Relaxed structures from a DFT study of S on O's site in YOF (R-3m)

They can include metastable forms and reference structures, such as a clean host or a free molecule. Learned potentials proposed many of the starting structures, and made any amorphous part.

A periodic cell (F22O21SY22), relaxed in r2SCAN:
66
Lattice="7.5924 -6.5752 0 -7.5924 -2.1917 6.2998 -1.8981 -7.6711 -6.2998" pbc="T T T"
F 0.159 -8.89 -5.714
Y 3.551 -12.973 -4.587
Y 1.853 -9.812 -4.56
S -1.904 -7.656 -4.311
O -0.018 -11.039 -3.999
O 3.748 -10.881 -3.998
O 1.96 -7.626 -4.006
O -0.011 -13.176 -2.261
O -1.911 -9.867 -2.317
O 5.693 -9.875 -2.286
O -5.677 -9.844 -2.291
O 1.838 -9.839 -2.315
O -3.847 -6.54 -2.298
O 0.031 -6.54 -2.3
Y -3.782 -10.973 -1.717
Y -0.022 -10.957 -1.728
Y 3.769 -10.936 -1.728
Y -5.69 -7.665 -1.739
Y -1.901 -7.664 -1.681
Y 1.896 -7.665 -1.72
Y 5.7 -7.686 -1.684
Y 0.006 -4.377 -1.742
F -5.6 -12.065 -0.741
F -1.898 -11.959 -0.716
F 1.878 -12.006 -0.683
F -3.764 -8.758 -0.687
F 3.702 -8.815 -0.733
F -0.032 -8.74 -0.678
F -1.931 -5.508 -0.69
F 1.909 -5.492 -0.673
F 0.017 -2.256 -0.662
F -7.539 -8.759 -0.628
F -1.894 -14.012 0.603
F 5.548 -7.885 0.593
F -5.587 -7.597 0.645
F -3.785 -10.93 0.698
F 0.007 -10.927 0.693
F -1.894 -7.682 0.713
F 1.882 -7.696 0.689
F -0.03 -4.511 0.656
F -3.792 -4.387 0.693
F 3.708 -4.309 0.656
Y -1.896 -12.03 1.738
Y 3.803 -8.782 1.743
Y -7.347 -8.593 1.701
Y -5.657 -5.418 1.746
Y -0.028 -2.472 1.7
Y -3.732 -8.773 1.763
Y 0.016 -8.783 1.776
Y -1.912 -5.545 1.768
Y 1.851 -5.538 1.756
O -1.873 -9.857 2.32
O 1.908 -9.853 2.316
O -3.796 -6.581 2.314
O -0.005 -6.614 2.322
O 3.743 -6.572 2.275
O -7.536 -6.499 2.293
O -1.924 -3.386 2.322
O -3.772 -8.771 4.033
O -5.673 -5.47 4.025
O -1.872 -5.533 4.033
O 0.013 -8.784 4.066
Y -3.793 -6.578 4.574
Y 0.003 -6.593 4.623
Y -5.668 -3.289 4.61
F -1.932 -7.69 5.691

A periodic cell (F22O21SY22, charge +2), relaxed in r2SCAN:
66
Lattice="7.5924 -6.5752 0 -7.5924 -2.1917 6.2998 -1.8981 -7.6711 -6.2998" pbc="T T T"
F 0.05 -9.013 -5.685
Y 3.513 -12.941 -4.566
Y 1.82 -9.824 -4.527
S -1.915 -7.7 -4.204
O 3.734 -10.875 -3.986
O 1.934 -7.646 -4.01
O -0.12 -11.065 -3.884
O -1.904 -8.929 -3.043
O -5.697 -9.862 -2.281
O 5.701 -9.877 -2.334
O 1.862 -9.843 -2.292
O -3.825 -6.523 -2.267
O 0.009 -6.542 -2.284
O 0.037 -13.235 -2.189
Y 0.036 -4.378 -1.795
Y -3.932 -11.043 -1.66
Y 0.141 -11.043 -1.666
Y 3.794 -10.894 -1.72
Y -5.649 -7.708 -1.737
Y 1.883 -7.668 -1.709
Y 5.673 -7.694 -1.715
Y -1.897 -7.414 -1.456
F -1.894 -11.64 -0.911
F -3.568 -8.885 -0.754
F 0.007 -2.276 -0.777
F -5.668 -12.071 -0.715
F 1.936 -12.01 -0.658
F -0.212 -8.867 -0.739
F 3.706 -8.8 -0.703
F 1.925 -5.518 -0.678
F -7.559 -8.835 -0.584
F -1.932 -5.356 -0.63
F 5.63 -8 0.589
F -5.517 -7.667 0.601
F 0.007 -4.584 0.621
F -1.913 -14.118 0.655
F -3.822 -10.987 0.709
F 0.031 -10.977 0.705
F 1.813 -7.724 0.664
F 3.645 -4.294 0.716
F -1.883 -7.612 0.771
F -3.75 -4.366 0.764
Y -0.013 -2.538 1.446
Y -1.899 -12.023 1.744
Y 3.824 -8.798 1.747
Y -7.317 -8.591 1.694
Y -3.737 -8.796 1.766
Y 0.018 -8.803 1.776
Y 1.842 -5.568 1.793
Y -5.622 -5.422 1.755
Y -1.906 -5.533 1.87
O -1.878 -9.866 2.29
O 1.913 -9.851 2.317
O -3.79 -6.604 2.341
O 3.76 -6.596 2.268
O -7.516 -6.52 2.259
O -0.005 -6.619 2.372
O -1.813 -3.377 2.423
O -3.794 -8.807 4.015
O -5.663 -5.484 4.016
O -0.01 -8.792 4.063
O -1.893 -5.565 4.126
Y -3.824 -6.629 4.598
Y 0.009 -6.645 4.623
Y -5.692 -3.301 4.583
F -1.959 -7.754 5.748

A periodic cell (F22O21SY22, charge -2), relaxed in r2SCAN:
66
Lattice="7.5924 -6.5752 0 -7.5924 -2.1917 6.2998 -1.8981 -7.6711 -6.2998" pbc="T T T"
F 0.112 -9.033 -5.75
Y 3.587 -12.998 -4.621
Y 1.854 -9.868 -4.576
S -1.807 -7.597 -4.336
O 1.964 -7.768 -4.073
O -0.023 -11.056 -3.987
O 3.731 -10.908 -3.991
O -0.01 -13.182 -2.26
O -1.9 -9.856 -2.34
O 5.67 -9.881 -2.29
O -5.675 -9.83 -2.307
O 1.842 -9.838 -2.312
O -3.846 -6.546 -2.315
O -0.073 -6.593 -2.192
Y -5.688 -7.652 -1.753
Y 1.905 -7.562 -1.793
Y 0.105 -4.408 -1.816
Y -3.783 -10.969 -1.733
Y -0.004 -10.932 -1.719
Y 3.762 -10.927 -1.726
Y -1.928 -7.667 -1.688
Y 5.731 -7.707 -1.702
F -5.564 -12.067 -0.741
F 1.875 -12.008 -0.693
F -1.879 -11.924 -0.743
F -3.78 -8.772 -0.7
F -0.037 -8.762 -0.674
F 3.709 -8.805 -0.719
F -1.969 -5.487 -0.666
F -0.037 -2.252 -0.67
F -7.525 -8.732 -0.566
F 1.92 -5.478 -0.614
F -2.053 -13.964 0.561
F 5.545 -7.798 0.615
F -5.544 -7.568 0.572
F 0.001 -4.48 0.635
F 3.717 -4.337 0.64
F -3.769 -10.928 0.668
F 0.006 -10.909 0.671
F -1.896 -7.683 0.691
F 1.885 -7.685 0.665
F -3.82 -4.362 0.688
Y -1.952 -11.988 1.736
Y 0.008 -8.791 1.743
Y 3.782 -8.787 1.713
Y -1.865 -5.508 1.733
Y 0.001 -2.424 1.68
Y -3.818 -8.703 1.817
Y -7.199 -8.499 1.834
Y -5.656 -5.504 1.811
Y 1.862 -5.54 1.755
O -7.668 -6.401 2.231
O -1.876 -9.827 2.312
O 1.9 -9.834 2.302
O 0.01 -6.612 2.297
O 3.744 -6.569 2.266
O -3.682 -6.497 2.26
O -1.921 -3.342 2.288
O -1.849 -5.5 4.009
O -3.68 -8.819 4.067
O 0.02 -8.752 4.057
O -5.665 -5.328 4.077
Y -3.88 -6.616 4.493
Y -0.015 -6.577 4.619
Y -5.669 -3.225 4.606
F -1.938 -7.677 5.651

A periodic cell (F22O21SY22, charge -4), relaxed in r2SCAN:
66
Lattice="7.5924 -6.5752 0 -7.5924 -2.1917 6.2998 -1.8981 -7.6711 -6.2998" pbc="T T T"
F 0.194 -8.924 -5.766
Y 3.594 -13.032 -4.637
Y 1.904 -9.842 -4.612
S -1.827 -7.698 -4.336
O 0.131 -10.99 -4.063
O 1.977 -7.748 -4.068
O 3.756 -10.928 -4.002
O 5.679 -9.883 -2.282
O -5.691 -9.841 -2.318
O 1.854 -9.842 -2.327
O -3.835 -6.541 -2.321
O 0.086 -13.232 -2.206
O -1.911 -9.771 -2.249
O -0.086 -6.59 -2.209
Y -3.708 -11.059 -1.816
Y -0.076 -10.998 -1.801
Y -5.652 -7.694 -1.76
Y 1.898 -7.574 -1.794
Y 0.114 -4.412 -1.829
Y 3.749 -10.927 -1.72
Y -1.934 -7.65 -1.675
Y 5.756 -7.699 -1.685
F -5.553 -12.06 -0.754
F -1.896 -11.961 -0.664
F 1.885 -12.014 -0.704
F -3.802 -8.766 -0.679
F -0.011 -8.76 -0.678
F 3.693 -8.805 -0.746
F -1.99 -5.486 -0.651
F -7.519 -8.734 -0.573
F 1.915 -5.495 -0.607
F -0.021 -2.262 -0.62
F -0.006 -4.523 0.537
F -2 -14.019 0.57
F -0.006 -10.944 0.638
F 5.48 -7.777 0.59
F -5.567 -7.573 0.58
F 3.764 -4.343 0.599
F -3.756 -10.926 0.668
F -1.902 -7.703 0.682
F 1.882 -7.688 0.653
F -3.867 -4.352 0.652
Y -1.949 -12.008 1.738
Y 0.004 -8.851 1.721
Y 3.73 -8.756 1.705
Y -3.819 -8.685 1.813
Y -7.243 -8.528 1.813
Y -5.638 -5.526 1.8
Y -1.773 -5.477 1.796
Y 1.756 -5.482 1.828
Y -0.013 -2.601 1.797
O -3.671 -6.489 2.243
O -7.668 -6.416 2.221
O -2.065 -3.304 2.236
O -1.885 -9.851 2.315
O 1.884 -9.866 2.297
O 0 -6.76 2.262
O 3.731 -6.545 2.266
O -3.676 -8.833 4.065
O 0.025 -8.773 4.06
O -1.97 -5.608 4.061
O -5.674 -5.326 4.078
Y -3.91 -6.64 4.499
Y -0.014 -6.483 4.546
Y -5.668 -3.214 4.617
F -1.908 -7.713 5.657

A periodic cell (F22O21SY22, charge -3, atomic moments summing to 0.6 μB), relaxed in r2SCAN:
66
Lattice="7.5924 -6.5752 0 -7.5924 -2.1917 6.2998 -1.8981 -7.6711 -6.2998" pbc="T T T"
F 0.107 -9.037 -5.746
Y 3.5 -12.928 -4.547
Y 1.839 -9.915 -4.541
S -1.851 -7.558 -4.365
O 1.962 -7.777 -4.085
O -0.095 -11.016 -4.007
O 3.797 -10.822 -4.011
O -1.91 -9.843 -2.355
O 5.684 -9.873 -2.295
O -5.672 -9.827 -2.31
O 1.831 -9.775 -2.29
O -3.766 -6.57 -2.265
O -0.069 -13.211 -2.232
O -0.066 -6.596 -2.211
Y 0.025 -10.961 -1.759
Y 3.728 -10.94 -1.762
Y -5.683 -7.591 -1.801
Y 1.91 -7.551 -1.794
Y 0.102 -4.41 -1.815
Y -3.783 -10.958 -1.733
Y -1.909 -7.681 -1.698
Y 5.734 -7.712 -1.703
F -1.877 -11.893 -0.754
F -5.561 -12.048 -0.745
F 1.872 -12.005 -0.663
F -3.779 -8.77 -0.701
F -0.043 -8.771 -0.67
F 3.708 -8.813 -0.732
F -1.932 -5.467 -0.667
F -0.015 -2.252 -0.694
F -7.521 -8.745 -0.569
F 1.917 -5.482 -0.615
F -2.042 -13.933 0.54
F 5.569 -7.882 0.589
F -5.55 -7.571 0.557
F 0.011 -4.467 0.632
F 3.696 -4.312 0.579
F -3.756 -10.903 0.656
F 0.019 -10.908 0.666
F -1.888 -7.677 0.681
F 1.878 -7.692 0.651
F -3.818 -4.381 0.67
Y -1.924 -11.965 1.718
Y 0.022 -8.781 1.731
Y 3.782 -8.817 1.703
Y -1.844 -5.513 1.722
Y -0.037 -2.396 1.666
Y -3.824 -8.71 1.799
Y -7.205 -8.515 1.819
Y -5.648 -5.519 1.81
Y 1.916 -5.504 1.789
O 3.75 -6.668 2.22
O -3.669 -6.503 2.245
O -7.655 -6.41 2.228
O -1.866 -9.81 2.306
O 1.897 -9.847 2.303
O 0.022 -6.61 2.29
O -1.927 -3.363 2.293
O -1.858 -5.509 4.01
O -3.674 -8.824 4.057
O 0.023 -8.759 4.054
O -5.656 -5.33 4.075
Y -3.878 -6.624 4.481
Y -0.038 -6.593 4.624
Y -5.652 -3.22 4.61
F -1.956 -7.695 5.681

A periodic cell (F22O21SY22, charge -1, atomic moments summing to 0.6 μB), relaxed in r2SCAN:
66
Lattice="7.5924 -6.5752 0 -7.5924 -2.1917 6.2998 -1.8981 -7.6711 -6.2998" pbc="T T T"
F 0.157 -8.933 -5.728
Y 3.577 -12.992 -4.596
Y 1.853 -9.851 -4.565
S -1.847 -7.628 -4.315
O -0.022 -11.05 -3.998
O 3.742 -10.9 -3.988
O 1.969 -7.726 -4.026
O -0.01 -13.178 -2.262
O -1.907 -9.87 -2.324
O 5.68 -9.879 -2.277
O -5.681 -9.843 -2.295
O 1.838 -9.849 -2.308
O -3.845 -6.549 -2.299
O -0.038 -6.581 -2.232
Y 1.897 -7.622 -1.752
Y 0.052 -4.399 -1.776
Y -3.788 -10.978 -1.72
Y -0.014 -10.949 -1.721
Y 3.764 -10.937 -1.718
Y -5.691 -7.663 -1.743
Y -1.917 -7.672 -1.681
Y 5.717 -7.699 -1.689
F -5.582 -12.084 -0.738
F 1.876 -12.014 -0.681
F -1.896 -11.944 -0.723
F -3.776 -8.775 -0.69
F -0.031 -8.757 -0.671
F 3.696 -8.811 -0.721
F -1.948 -5.497 -0.675
F 0.002 -2.257 -0.66
F -7.536 -8.738 -0.596
F 1.914 -5.49 -0.642
F -1.963 -13.996 0.592
F 5.552 -7.861 0.61
F -5.562 -7.588 0.602
F -0.016 -4.502 0.647
F -3.785 -10.932 0.689
F 0.004 -10.922 0.682
F -1.897 -7.688 0.703
F 1.885 -7.693 0.683
F -3.807 -4.38 0.692
F 3.715 -4.337 0.653
Y -1.93 -12.008 1.738
Y 3.788 -8.793 1.732
Y -0.022 -2.456 1.696
Y 0.011 -8.793 1.758
Y -3.782 -8.743 1.795
Y -7.257 -8.542 1.787
Y -5.66 -5.471 1.783
Y -1.887 -5.534 1.753
Y 1.859 -5.545 1.754
O 1.9 -9.854 2.309
O -1.88 -9.842 2.318
O 0.003 -6.619 2.312
O 3.749 -6.577 2.273
O -3.732 -6.54 2.291
O -7.624 -6.434 2.268
O -1.927 -3.373 2.314
O -1.86 -5.528 4.025
O -3.722 -8.8 4.055
O 0.016 -8.774 4.061
O -5.669 -5.4 4.054
Y -3.833 -6.598 4.536
Y -0.001 -6.591 4.628
Y -5.671 -3.262 4.614
F -1.931 -7.691 5.678

A periodic cell (F22O21SY22, charge +1, atomic moments summing to 0.8 μB), relaxed in r2SCAN:
66
Lattice="7.5924 -6.5752 0 -7.5924 -2.1917 6.2998 -1.8981 -7.6711 -6.2998" pbc="T T T"
F 0.119 -8.868 -5.717
Y 3.556 -12.973 -4.593
Y 1.852 -9.807 -4.584
S -1.908 -7.765 -4.182
O -0.035 -11.049 -4.019
O 3.742 -10.89 -4.01
O 1.939 -7.62 -4.009
O -1.903 -9.685 -2.437
O -0.005 -13.168 -2.263
O 5.695 -9.876 -2.311
O -5.669 -9.835 -2.308
O 1.833 -9.83 -2.336
O -3.813 -6.537 -2.292
O -0.007 -6.547 -2.299
Y 0.009 -10.944 -1.757
Y 0.018 -4.376 -1.777
Y -3.815 -10.952 -1.736
Y 3.767 -10.917 -1.738
Y -5.684 -7.655 -1.74
Y 1.891 -7.658 -1.721
Y 5.69 -7.686 -1.708
Y -1.903 -7.564 -1.519
F -1.899 -11.881 -0.765
F -5.613 -12.044 -0.745
F 1.884 -11.998 -0.718
F -3.746 -8.771 -0.668
F -0.043 -8.751 -0.656
F 3.703 -8.812 -0.74
F -1.945 -5.456 -0.658
F 1.91 -5.499 -0.703
F 0.019 -2.276 -0.687
F -7.543 -8.761 -0.634
F 5.584 -7.884 0.578
F -5.599 -7.601 0.639
F -0.017 -4.573 0.622
F -1.892 -14.121 0.651
F -3.796 -10.943 0.698
F 0.015 -10.946 0.684
F -1.894 -7.662 0.734
F 1.894 -7.69 0.687
F -3.801 -4.38 0.699
F 3.71 -4.318 0.656
Y -0.026 -2.551 1.563
Y -1.898 -12.024 1.729
Y 3.809 -8.779 1.722
Y -7.356 -8.604 1.685
Y -5.654 -5.42 1.732
Y -3.746 -8.781 1.766
Y 0.027 -8.797 1.776
Y -1.922 -5.55 1.795
Y 1.86 -5.559 1.753
O -1.874 -9.86 2.302
O 1.916 -9.847 2.308
O -3.799 -6.589 2.314
O -0.006 -6.623 2.333
O 3.766 -6.564 2.276
O -7.539 -6.518 2.273
O -1.899 -3.391 2.312
O -3.774 -8.777 4.027
O -5.673 -5.466 4.01
O -1.878 -5.52 4.05
O 0.012 -8.789 4.067
Y -3.802 -6.582 4.573
Y 0.005 -6.599 4.606
Y -5.66 -3.285 4.585
F -1.919 -7.699 5.7

A periodic cell (F22O21SY22, charge +3, atomic moments summing to 0.8 μB), relaxed in r2SCAN:
66
Lattice="7.5924 -6.5752 0 -7.5924 -2.1917 6.2998 -1.8981 -7.6711 -6.2998" pbc="T T T"
F -0.096 -8.824 -5.555
Y 3.466 -12.916 -4.695
Y 1.777 -9.802 -4.517
O 3.695 -10.877 -4.021
S -1.98 -7.651 -4.049
O 1.931 -7.645 -3.999
O -0.151 -11.044 -3.886
O -1.805 -8.892 -3.042
O 5.708 -9.895 -2.358
O -3.667 -6.584 -2.4
O -5.697 -9.86 -2.283
O 1.868 -9.857 -2.283
O 0.009 -6.562 -2.275
O 0.057 -13.239 -2.209
Y 3.819 -10.893 -1.758
Y -5.621 -7.723 -1.773
Y 0.043 -4.385 -1.814
Y 0.161 -11.076 -1.658
Y 1.9 -7.679 -1.702
Y 5.675 -7.706 -1.734
Y -3.955 -11.053 -1.622
Y -1.81 -7.424 -1.336
F -1.889 -11.706 -0.882
F -3.529 -8.875 -0.792
F 0.017 -2.289 -0.77
F 2.031 -12.083 -0.743
F -0.192 -8.889 -0.706
F 3.741 -8.812 -0.711
F 1.909 -5.52 -0.697
F -5.755 -12.012 -0.644
F -7.553 -8.797 -0.614
F -1.954 -5.367 -0.605
F 5.66 -7.945 0.599
F -5.504 -7.697 0.583
F -0.01 -4.586 0.622
F -1.952 -14.217 0.705
F -3.826 -10.97 0.706
F 0.081 -11.007 0.68
F 1.818 -7.719 0.67
F 3.591 -4.277 0.693
F -1.871 -7.623 0.84
F -3.756 -4.355 0.775
Y -0.05 -2.557 1.434
Y -1.895 -12.039 1.718
Y 3.822 -8.791 1.74
Y -7.311 -8.606 1.665
Y -5.615 -5.423 1.747
Y -3.737 -8.809 1.776
Y 0.029 -8.807 1.797
Y 1.824 -5.567 1.789
Y -1.925 -5.517 1.895
O 3.768 -6.574 2.25
O -7.511 -6.543 2.236
O -1.862 -9.895 2.28
O 1.917 -9.845 2.33
O -3.799 -6.61 2.335
O -0.018 -6.607 2.392
O -1.809 -3.349 2.445
O -3.79 -8.817 4.01
O -5.672 -5.472 4.001
O -0.016 -8.785 4.074
O -1.932 -5.545 4.15
Y -3.856 -6.636 4.575
Y 0.009 -6.629 4.622
Y -5.704 -3.285 4.58
F -1.983 -7.743 5.694

A periodic cell (F22O21SY22, charge +6), relaxed in r2SCAN:
66
Lattice="7.5924 -6.5752 0 -7.5924 -2.1917 6.2998 -1.8981 -7.6711 -6.2998" pbc="T T T"
F -0.209 -8.639 -5.476
Y 3.353 -12.933 -5.171
Y 1.805 -9.765 -4.456
O 2.01 -14.16 -3.976
O 3.648 -11.118 -4.047
O -0.083 -10.912 -3.804
O 1.779 -7.606 -3.843
S -2.629 -7.228 -3.339
O -1.349 -6.448 -3.101
O -2.195 -8.648 -3.011
O 5.691 -9.909 -2.398
O 0.079 -13.209 -2.193
O -5.607 -9.856 -2.241
O 2.036 -9.899 -2.221
O -3.484 -6.8 -2.125
Y 5.762 -7.69 -1.787
Y -0.017 -4.283 -1.85
Y 3.899 -10.933 -1.712
Y -5.672 -7.74 -1.739
Y 0.268 -11.118 -1.59
Y -3.876 -11.006 -1.585
Y 2.149 -7.822 -1.601
F 0.487 -6.403 -1.278
Y -1.524 -7.559 -0.971
F -1.827 -11.705 -0.808
F -0.008 -2.266 -0.776
F 2.131 -12.167 -0.747
F 0.061 -8.945 -0.688
F -7.513 -8.783 -0.741
F -5.74 -12.041 -0.562
F -3.256 -8.954 -0.578
F 3.989 -8.782 -0.629
F -1.836 -5.431 -0.552
F 3.281 -4.594 0.343
F -1.942 -14.31 0.621
F -5.473 -7.805 0.569
F 0.222 -4.468 0.579
F 0.146 -11.017 0.721
F 2 -7.591 0.701
F 5.918 -7.515 0.693
F -3.693 -4.324 0.725
F -3.872 -11.008 0.829
F -1.775 -7.664 1.091
Y -7.374 -8.62 1.457
Y 0.037 -2.415 1.465
Y -1.889 -12.082 1.678
Y -5.58 -5.433 1.719
Y -3.749 -8.826 1.817
Y 3.922 -8.758 1.782
Y 0.131 -8.837 1.87
Y 1.861 -5.514 1.893
Y -1.848 -5.422 1.857
O -7.471 -6.601 2.222
O -3.746 -6.572 2.248
O -1.829 -9.928 2.292
O 2.042 -9.849 2.345
O 0.047 -6.571 2.371
O -1.729 -3.255 2.401
O -5.681 -5.521 4.016
O -3.796 -8.769 4.06
O 0.081 -8.801 4.051
O -1.883 -5.424 4.088
Y -3.77 -6.522 4.413
Y 0.034 -6.602 4.566
Y -5.635 -3.313 4.579
F -1.912 -7.653 5.334

A periodic cell (F22O21SY22, charge +4), relaxed in r2SCAN:
66
Lattice="7.5924 -6.5752 0 -7.5924 -2.1917 6.2998 -1.8981 -7.6711 -6.2998" pbc="T T T"
F -0.268 -8.559 -5.35
Y 3.454 -12.926 -4.947
Y -1.885 -10.036 -4.527
Y 1.826 -9.734 -4.507
O 3.694 -10.966 -4.065
O 1.922 -14.154 -4.004
O 0.044 -10.974 -3.985
O 1.828 -7.541 -3.882
S -2.108 -7.287 -3.537
O -0.79 -6.758 -2.795
O -3.359 -6.788 -2.632
O -0.002 -13.186 -2.284
O -5.633 -9.867 -2.299
O 5.68 -9.887 -2.322
O -1.833 -9.931 -2.179
O 1.965 -9.86 -2.244
Y -5.714 -7.73 -1.804
Y -3.807 -11.009 -1.676
Y 0.084 -11.047 -1.717
Y 3.863 -10.921 -1.746
Y 5.777 -7.675 -1.733
Y -0.031 -4.265 -1.747
Y 2.106 -7.77 -1.616
Y -1.853 -8.021 -1.143
F 1.463 -5.739 -1.012
F 2.158 -12.198 -0.947
F -7.489 -8.774 -0.761
F -1.884 -5.654 -0.656
F 0 -2.222 -0.653
F -1.903 -12.063 -0.645
F -5.784 -11.974 -0.555
F 3.943 -8.761 -0.638
F -3.835 -8.733 -0.611
F 0.14 -8.648 -0.603
F 3.489 -4.478 0.457
F -1.853 -14.262 0.61
F 0.14 -10.966 0.614
F -5.611 -7.571 0.612
F -3.772 -4.368 0.65
F 2.02 -7.638 0.728
F 0.016 -4.397 0.683
F -3.828 -10.903 0.756
F 5.881 -7.512 0.843
F -1.878 -7.747 0.976
Y -7.365 -8.535 1.45
Y -1.896 -12.054 1.695
Y -5.637 -5.413 1.734
Y 0.093 -8.791 1.841
Y 3.866 -8.758 1.761
Y -1.911 -5.472 1.762
Y 1.828 -5.51 1.761
Y -3.775 -8.797 1.855
O -1.824 -9.916 2.318
O 1.98 -9.838 2.335
O -3.811 -6.578 2.278
O -0.015 -6.579 2.308
O -7.541 -6.54 2.297
O -1.866 -3.304 2.321
O -5.709 -5.452 4.01
O -1.949 -5.461 4.035
O -3.736 -8.784 4.062
O 0.052 -8.766 4.058
Y -3.838 -6.548 4.478
Y -0.021 -6.553 4.55
Y -5.659 -3.287 4.579
F -1.924 -7.635 5.499

A periodic cell (F22O21SY22, charge +2), relaxed in r2SCAN:
66
Lattice="7.5924 -6.5752 0 -7.5924 -2.1917 6.2998 -1.8981 -7.6711 -6.2998" pbc="T T T"
F 0.171 -8.746 -5.696
Y 3.518 -13.013 -4.61
Y -1.882 -10.116 -4.544
Y 1.87 -9.773 -4.534
S -1.798 -7.559 -4.061
O 0.039 -10.982 -3.974
O 3.735 -10.943 -4.045
O 1.901 -7.566 -3.901
O -0.734 -6.882 -2.923
O -0.026 -13.127 -2.271
O -5.644 -9.864 -2.287
O -1.912 -9.88 -2.258
O 1.931 -9.874 -2.264
O 5.667 -9.858 -2.296
O -3.833 -6.577 -2.25
O 3.863 -6.582 -2.187
Y -5.702 -7.651 -1.758
Y -0.029 -4.242 -1.751
Y -3.795 -11.005 -1.696
Y 3.813 -10.991 -1.728
Y 0.005 -10.947 -1.695
Y 5.755 -7.654 -1.679
Y 2.052 -7.783 -1.646
Y -2.092 -7.798 -1.423
F 1.469 -5.727 -1.074
F -1.922 -11.977 -0.671
F 1.872 -12.013 -0.67
F -7.516 -8.733 -0.75
F 0.003 -8.577 -0.711
F -1.757 -5.576 -0.703
F -5.592 -12.103 -0.642
F -3.86 -8.848 -0.597
F 3.867 -8.773 -0.623
F -0.008 -2.229 -0.631
F -1.732 -14.064 0.609
F -5.528 -7.565 0.62
F 3.555 -4.507 0.562
F 0.002 -10.888 0.687
F 1.952 -7.644 0.69
F 0.062 -4.452 0.673
F -3.73 -4.427 0.651
F -3.793 -10.922 0.794
F -1.932 -7.719 0.794
F 5.806 -7.612 0.821
Y -7.295 -8.545 1.456
Y -1.897 -12.033 1.732
Y -5.627 -5.406 1.744
Y 0.047 -8.779 1.793
Y 3.849 -8.769 1.766
Y -1.903 -5.527 1.763
Y 1.837 -5.527 1.797
Y -3.742 -8.785 1.858
O 1.959 -9.834 2.29
O -3.797 -6.578 2.329
O -0.016 -6.607 2.316
O 3.737 -6.572 2.312
O -7.486 -6.528 2.323
O -1.886 -3.366 2.307
O -1.848 -9.855 2.362
O -1.892 -5.513 4.018
O 0.049 -8.773 4.066
O -5.672 -5.431 4.059
Y -3.787 -6.554 4.559
Y -0.01 -6.565 4.6
Y -5.63 -3.272 4.585
F -1.869 -7.622 5.702

A periodic cell (F22O21SY22, charge +3, atomic moments summing to 0.8 μB), relaxed in r2SCAN:
66
Lattice="7.5924 -6.5752 0 -7.5924 -2.1917 6.2998 -1.8981 -7.6711 -6.2998" pbc="T T T"
F -0.042 -8.676 -5.555
Y 3.465 -12.964 -4.771
Y -1.869 -10.088 -4.537
Y 1.842 -9.741 -4.52
O 3.704 -10.945 -4.066
O 0.047 -10.979 -3.974
S -1.916 -7.472 -3.859
O 1.857 -7.549 -3.89
O -0.767 -6.863 -2.887
O -3.679 -6.671 -2.371
O -0.006 -13.149 -2.276
O -5.635 -9.854 -2.293
O 1.96 -9.874 -2.252
O 5.663 -9.88 -2.317
O -1.875 -9.896 -2.221
Y 3.847 -11.003 -1.757
Y -5.677 -7.675 -1.799
Y -3.795 -11.003 -1.689
Y 0.044 -10.986 -1.7
Y 5.765 -7.666 -1.706
Y -0.027 -4.245 -1.75
Y 2.087 -7.789 -1.621
Y -2.005 -7.887 -1.287
F 1.426 -5.759 -1.067
F 1.985 -12.089 -0.766
F -7.492 -8.74 -0.76
F -1.911 -12.011 -0.657
F 0.047 -8.594 -0.673
F -1.768 -5.608 -0.684
F -5.684 -12.029 -0.606
F -3.849 -8.828 -0.58
F 3.922 -8.756 -0.616
F -0.025 -2.233 -0.645
F 3.51 -4.495 0.502
F -1.788 -14.15 0.609
F -5.553 -7.578 0.616
F -3.733 -4.405 0.642
F 0.065 -10.914 0.659
F 1.973 -7.654 0.706
F 0.055 -4.422 0.682
F -3.812 -10.916 0.793
F -1.912 -7.732 0.876
F 5.871 -7.545 0.867
Y -7.32 -8.533 1.436
Y -1.9 -12.042 1.711
Y -5.627 -5.407 1.734
Y 0.067 -8.785 1.814
Y 3.862 -8.767 1.763
Y -1.903 -5.498 1.764
Y 1.823 -5.52 1.786
Y -3.76 -8.789 1.868
O -1.838 -9.882 2.348
O 1.974 -9.837 2.313
O -3.801 -6.573 2.305
O -0.019 -6.598 2.315
O -7.506 -6.537 2.303
O 3.754 -6.536 2.283
O -1.866 -3.338 2.312
O -1.915 -5.486 4.03
O -5.689 -5.434 4.04
O -3.731 -8.772 4.098
O 0.053 -8.769 4.067
Y -3.807 -6.539 4.519
Y -0.009 -6.556 4.576
Y -5.635 -3.271 4.587
F -1.899 -7.624 5.621
